Relaxed structures: ZnSiAs2

In ZnSiAs2 at 2 GPa, every Si atom was replaced by Ge, Sn or Pb. Each began in the structure of ZnSiAs2, and the atoms and the lattice relaxed at 2 GPa within its symmetry.

ZnSiAs2 (I-42d), at 2 GPa, relaxed in optB88-vdW (VASP):
{"group": "I-42d", "cell": {"a": 5.622, "c": 10.961}, "sites": [["As", "8d", 0.2388, 0.75, 0.625], ["Si", "4b", 0, 0, 0.5], ["Zn", "4a", 0, 0, 0]]}

ZnSiAs2 (I-42d), at 2 GPa, relaxed in vdW-DF3-opt2 (Quantum ESPRESSO):
{"group": "I-42d", "cell": {"a": 5.588, "c": 10.913}, "sites": [["As", "8d", 0.2401, 0.75, 0.625], ["Si", "4b", 0, 0, 0.5], ["Zn", "4a", 0, 0, 0]]}

ZnSiAs2 (I-42d), at 2 GPa, relaxed in r2SCAN+rVV10 (our DFT code):
{"group": "I-42d", "cell": {"a": 5.542, "c": 10.807}, "sites": [["As", "8d", 0.2383, 0.75, 0.625], ["Si", "4b", 0, 0, 0.5], ["Zn", "4a", 0, 0, 0]]}

ZnSiAs2 (I-42d), at 2 GPa, relaxed in HSE06 (our DFT code):
{"group": "I-42d", "cell": {"a": 5.584, "c": 10.844}, "sites": [["As", "8d", 0.2352, 0.75, 0.625], ["Si", "4b", 0, 0, 0.5], ["Zn", "4a", 0, 0, 0]]}

ZnSiAs2 (I-42d), at 2 GPa, relaxed in B3PW91 (VASP):
{"group": "I-42d", "cell": {"a": 5.587, "c": 10.865}, "sites": [["As", "8d", 0.2357, 0.75, 0.625], ["Si", "4b", 0, 0, 0.5], ["Zn", "4a", 0, 0, 0]]}

ZnGeAs2 (I-42d), at 2 GPa, relaxed in r2SCAN (our DFT code):
{"group": "I-42d", "cell": {"a": 5.623, "c": 11.1}, "sites": [["As", "8d", 0.2495, 0.75, 0.625], ["Ge", "4b", 0, 0, 0.5], ["Zn", "4a", 0, 0, 0]]}

ZnGeAs2 (I-42d), at 2 GPa, relaxed in vdW-DF3-opt2 (Quantum ESPRESSO):
{"group": "I-42d", "cell": {"a": 5.652, "c": 11.181}, "sites": [["As", "8d", 0.2482, 0.75, 0.125], ["Ge", "4b", 0, 0, 0.5], ["Zn", "4a", 0, 0, 0]]}

ZnGeAs2 (I-42d), at 2 GPa, relaxed in r2SCAN+rVV10 (our DFT code):
{"group": "I-42d", "cell": {"a": 5.602, "c": 11.06}, "sites": [["As", "8d", 0.2499, 0.75, 0.625], ["Ge", "4b", 0, 0, 0.5], ["Zn", "4a", 0, 0, 0]]}

ZnSnAs2 (I-42d), at 2 GPa, relaxed in r2SCAN (our DFT code):
{"group": "I-42d", "cell": {"a": 5.805, "c": 11.655}, "sites": [["As", "8d", 0.2257, 0.75, 0.125], ["Sn", "4b", 0, 0, 0.5], ["Zn", "4a", 0, 0, 0]]}

ZnSnAs2 (I-42d), at 2 GPa, relaxed in PBEsol (our DFT code):
{"group": "I-42d", "cell": {"a": 5.78, "c": 11.62}, "sites": [["As", "8d", 0.2232, 0.75, 0.125], ["Sn", "4b", 0, 0, 0.5], ["Zn", "4a", 0, 0, 0]]}

ZnSnAs2 (I-42d), at 2 GPa, relaxed in HSE06 (our DFT code):
{"group": "I-42d", "cell": {"a": 5.824, "c": 11.675}, "sites": [["As", "8d", 0.2291, 0.75, 0.125], ["Sn", "4b", 0, 0, 0.5], ["Zn", "4a", 0, 0, 0]]}

ZnSnAs2 (I-42d), at 2 GPa, relaxed in B3PW91 (VASP):
{"group": "I-42d", "cell": {"a": 5.832, "c": 11.693}, "sites": [["As", "8d", 0.2286, 0.75, 0.125], ["Sn", "4b", 0, 0, 0.5], ["Zn", "4a", 0, 0, 0]]}

ZnPbAs2 (I-42d), at 2 GPa, relaxed in r2SCAN (our DFT code):
{"group": "I-42d", "cell": {"a": 5.882, "c": 11.923}, "sites": [["As", "8d", 0.212, 0.75, 0.125], ["Pb", "4b", 0, 0, 0.5], ["Zn", "4a", 0, 0, 0]]}

ZnPbAs2 (I-42d), at 2 GPa, relaxed in PBEsol (our DFT code):
{"group": "I-42d", "cell": {"a": 5.85, "c": 11.886}, "sites": [["As", "8d", 0.2099, 0.75, 0.125], ["Pb", "4b", 0, 0, 0.5], ["Zn", "4a", 0, 0, 0]]}

ZnPbAs2 (I-42d), at 2 GPa, relaxed in optB88-vdW (VASP):
{"group": "I-42d", "cell": {"a": 5.943, "c": 12.079}, "sites": [["As", "8d", 0.2103, 0.75, 0.125], ["Pb", "4b", 0, 0, 0.5], ["Zn", "4a", 0, 0, 0]]}

ZnPbAs2 (I-42d), at 2 GPa, relaxed in vdW-DF3-opt2 (Quantum ESPRESSO):
{"group": "I-42d", "cell": {"a": 5.903, "c": 11.997}, "sites": [["As", "8d", 0.2098, 0.75, 0.125], ["Pb", "4b", 0, 0, 0.5], ["Zn", "4a", 0, 0, 0]]}

ZnPbAs2 (I-42d), at 2 GPa, relaxed in r2SCAN+rVV10 (our DFT code):
{"group": "I-42d", "cell": {"a": 5.854, "c": 11.873}, "sites": [["As", "8d", 0.2115, 0.75, 0.125], ["Pb", "4b", 0, 0, 0.5], ["Zn", "4a", 0, 0, 0]]}

ZnPbAs2 (I-42d), at 2 GPa, relaxed in HSE06 (our DFT code):
{"group": "I-42d", "cell": {"a": 5.896, "c": 11.933}, "sites": [["As", "8d", 0.2169, 0.75, 0.125], ["Pb", "4b", 0, 0, 0.5], ["Zn", "4a", 0, 0, 0]]}
